Computed properties of RbYIn2Cl6 (R3)

The starting structure is a calculated one from the Alexandria database (agm004958145).

Method
We optimised the atoms and lattice with plane-wave PBEsol in our DFT code, keeping the symmetry. We then ran the hybrid HSE06 (VASP) on the result. For comparison we relaxed it with the machine-learned potential SevenNet-0 and r2SCAN (our DFT code).

Computing times, on virtual CPUs of a shared AMD EPYC server
Method | k-points | One run
PBEsol (our DFT code) | 4×4×4 | 24 s on 1 CPU
r2SCAN (our DFT code) | 4×4×4 | 27 s on 1 CPU
HSE06 (VASP) | 2×2×2 | not given
HISS (our DFT code) | 2×2×2 | 48 s on 1 CPU
HSE06+BSE (VASP) | 4×4×4 | not given
SevenNet-0 | n/a | under 1 s on 1 CPU
One run is the wall time to compute the 10-atom cell from scratch, at fixed geometry with those k-points, plus any analysis of its bands, orbitals and charges, which differs between methods. The time of a method with +BSE in its name includes its semilocal bands and screening, but not the run whose gap it borrows.

Structure
The crystal is trigonal (R3). Its primitive cell in extended XYZ format, in Å:
10
Lattice="3.8621 2.2298 6.4766 -3.8621 2.2298 6.4766 0 -4.4595 6.4766" pbc="T T T"
Cl -0.828 -2.073 8.553
Cl -1.381 1.754 8.553
Cl 2.21 0.319 8.553
Cl 1.011 -1.763 11.611
Cl -2.032 0.006 11.611
Cl 1.021 1.757 11.611
Rb 0 0 19.394
Y 0 0 9.904
In 0 0 13.892
In 0 0 4.005

Rb has 6 Cl at 3.17 to 3.29 Å; Y has 6 Cl at 2.61 to 2.65 Å; In has 6 Cl at 3.05 to 3.24 Å.

Properties
Property | Method and value
Band gap (eV) | PBEsol gives 3.47, HSE06 gives 4.33, r2SCAN gives 4.01
Formation energy (eV/atom) | PBEsol gives −1.674, SevenNet-0 gives −1.749, r2SCAN gives −1.899
Volume per atom (Å³) | PBEsol gives 33.46, SevenNet-0 gives 34.87, r2SCAN gives 34.15
Mean static permittivity | PBEsol gives 11.8
Bulk modulus (GPa) | PBEsol gives 14, SevenNet-0 gives 17
Harmonic-mean electron mass (m_e) | r2SCAN gives 1.075

In PBEsol the gap is indirect; the valence edge is mainly In s and Cl p. TM in the program VASP has no result, as it failed a test of convergence. Excitons were added by the Bethe-Salpeter equation (HSE06+BSE, in VASP), on r2SCAN bands moved rigidly to the gap of HSE06. In tests, such excitons' binding energies lay 10 to 90% above those of published calculations. The ions are held still. In a polar crystal their screening weakens the real binding, at times severalfold if it is well under 1 eV. The equation's k-mesh and limited bands can put its refractive index 5% off, or 10% near the absorption edge. HSE06's gap is often 1 to 3 eV too narrow in a wide-gap crystal, and about 1 eV in a thin film, which puts the excitons too low by as much, and an index up to 15% too high. In HSE06+BSE, the lowest direct exciton's binding energy is 0.96 eV, the lowest bright exciton's energy is 3.54 eV and the mean refractive index at 589 nm is 2.11. The binding energy counts from the smallest direct gap, and that exciton is bright.

Stability
At 0 K, PBEsol finds no imaginary vibration at the zone centre, though r2SCAN finds almost no stiffness against one strain.